Relaxed structures: ErZn2

Films of ErZn2 with (110) faces were cut to different thicknesses. Each has the bulk's composition, and bare surfaces. The in-plane lattice was held at the bulk's, and all atoms relaxed.

ErZn2 (Imma), spin-polarized, relaxed in PBEsol (VASP):
{"group": "Imma", "cell": {"a": 4.428, "b": 7.016, "c": 7.422}, "sites": [["Er", "4e", 0, 0.25, 0.9615], ["Zn", "8h", 0, 0.0499, 0.3347]]}

The (110) surface of ErZn2 (Imma), 3.7 Å film, spin-polarized, relaxed in PBEsol (VASP):
6
Lattice="5.5527 0.0047 0 -0.6589 5.5135 0 0 0 16.3509" pbc="T T F"
Zn 4.877 4.317 6.724
Er 1.949 2.667 7.12
Zn 3.602 0.093 7.894
Zn 4.824 2.292 8.457
Er 0.266 5.227 9.231
Zn 2.89 3.582 9.627
